Relaxed structures: BaZrO3

One point defect at a time was put into BaZrO3: O vacancy; Zr vacancy. The perfect cell has 40 atoms. Its lattice was held, and the atoms relaxed.

A neutral O vacancy in BaZrO3 (Pm-3m), 40-atom cell, relaxed in PBE (GPAW):
{"group": "P4/mmm", "cell": {"a": 8.448, "c": 8.448}, "sites": [["Ba", "4j", 0.2495, 0.2495, 0], ["Ba", "4k", 0.252, 0.252, 0.5], ["O", "1b", 0, 0, 0.5], ["O", "1c", 0.5, 0.5, 0], ["O", "1d", 0.5, 0.5, 0.5], ["O", "2e", 0, 0.5, 0.5], ["O", "2f", 0, 0.5, 0], ["O", "8s", 0, 0.2487, 0.2473], ["O", "8t", 0.2498, 0.5, 0.252], ["Zr", "2g", 0, 0, 0.2522], ["Zr", "2h", 0.5, 0.5, 0.2491], ["Zr", "4i", 0, 0.5, 0.2495]]}
